Crystal record: Ba2MgAu6Al (R-3m)

The starting structure is a calculated one from the Alexandria database (agm004932465).

Method
We optimised the atoms and lattice with plane-wave r2SCAN in our DFT code, keeping the symmetry. For comparison we relaxed it with PBEsol (our DFT code) and the machine-learned potential PET-OMat-S.

Computing times, on virtual CPUs of a shared AMD EPYC server
Method | k-points | One run
r2SCAN (our DFT code) | 6×6×6 | 92 s on 1 CPU
r2SCAN (GPAW) | 6×6×6 | not given
PBEsol (our DFT code) | 6×6×6 | 65 s on 1 CPU
HSE06 (our DFT code) | 6×6×6 | 69 s on 12 CPUs
PET-OMat-S | n/a | under 1 s on 1 CPU
One run is the wall time to compute the 10-atom cell from scratch, at fixed geometry with those k-points, plus any analysis of its bands, orbitals and charges, which differs between methods.

The density of states is a broadened average over interpolated bands, and can be 20% or more from the value at the Fermi level itself.

Structure
The crystal is trigonal (R-3m). Its primitive cell in POSCAR format:
Ba2MgAu6Al
1.0
3.4507 1.9923 6.0888
-3.4507 1.9923 6.0888
0 -3.9845 6.0888
Mg Al Ba Au
1 1 2 6
Direct
0 0 0
0.5 0.5 0.5
0.2828 0.2828 0.2828
0.7172 0.7172 0.7172
0.2532 0.8382 0.2532
0.7468 0.1618 0.7468
0.2532 0.2532 0.8382
0.7468 0.7468 0.1618
0.8382 0.2532 0.2532
0.1618 0.7468 0.7468

Properties
Property | Method and value
Formation energy (eV/atom) | r2SCAN gives −0.640, PBEsol gives −0.546, PET-OMat-S gives −0.610
Volume per atom (Å³) | r2SCAN gives 25.12, PBEsol gives 24.48, PET-OMat-S gives 25.81
Bulk modulus (GPa) | PBEsol gives 63, PET-OMat-S gives 53
Density of states at E_F (states/eV per atom) | r2SCAN gives 0.42, PBEsol gives 0.43
Shear modulus (GPa) | PBEsol gives 16, PET-OMat-S gives 13
Debye temperature from elasticity (K) | PBEsol gives 145, PET-OMat-S gives 131
Highest phonon at Γ (cm⁻¹) | PBEsol gives 362, PET-OMat-S gives 343

It has no band gap in r2SCAN. It has none in HSE06 either.

Stability
At 0 K, PBEsol finds no imaginary vibration at the zone centre.